Computed properties of Nb6RuAu (Pm-3)

The starting structure is a calculated one, made by putting other elements into a structure from the Materials Project or the Crystallography Open Database and relaxing it with the learned potential PET-OMat.

Our DFT code relaxed the cell in r2SCAN, with our DFT code's soft PAW datasets, plane waves to 500 eV, Gaussian smearing of 0.1 eV. A copy was also relaxed with the hybrid HSE06 (our DFT code) and PBEsol (our DFT code).

Computing times, on virtual CPUs of a shared AMD EPYC server
Method | k-points | One run
r2SCAN (our DFT code) | 7×7×7 | 26 s on 1 CPU
PBEsol (our DFT code) | 7×7×7 | 17 s on 1 CPU
mBEEF (VASP) | 7×7×7 | not given
rSCAN (GPAW) | 7×7×7 | not given
HSE06 (our DFT code) | 6×6×6 | 37 s on 4 CPUs
HSE03 (our DFT code) | 6×6×6 | 37 s on 4 CPUs
One run is the wall time to compute the 8-atom cell from scratch, at fixed geometry with those k-points, plus any analysis of its bands, orbitals and charges, which differs between methods.

The resistivity is only the part that phonons cause in a perfect, ordered crystal, by the Boltzmann equation with harmonic phonons and no thermal expansion. In tests, half of 74 compounds measured 1.1 to 2 times r2SCAN's value, or 1.2 to 2.1 times PBEsol's, in part from their defects. A quarter measured more, carbides often several times as much, and a few about a third less than was computed. Spin-orbit coupling is left out, and can matter with Au: in tests with Ta, W, Re, Ir and Pt, leaving it out put the resistivity 4 to 36% low. HSE06 tends to make a metal's bands too wide and its moments too large, so a GGA is often nearer to measurement.

The crystal is cubic (Pm-3). Its primitive cell in extended XYZ format, in Å:
8
Lattice="5.1787 0 0 0 5.1787 0 0 0 5.1787" pbc="T T T"
Nb 1.268 0 2.589
Nb 3.911 0 2.589
Nb 2.589 1.268 0
Nb 2.589 3.911 0
Nb 0 2.589 1.268
Nb 0 2.589 3.911
Ru 0 0 0
Au 2.589 2.589 2.589

Formation energy (eV/atom): r2SCAN gives −0.201, HSE06 gives −0.228, PBEsol gives −0.180
Volume per atom (Å³): r2SCAN gives 17.36, HSE06 gives 17.11, PBEsol gives 16.96
Resistivity from phonons at 300 K (mean over directions), in μΩ cm: r2SCAN gives 57.9, PBEsol gives 53.9
Bulk modulus (GPa): HSE06 gives 220, PBEsol gives 215

It has no band gap in r2SCAN, and the states at the Fermi level are mainly Nb d. It has none in HSE06 or HSE03 either.

At 0 K, r2SCAN finds no imaginary vibration in a supercell of 64 atoms.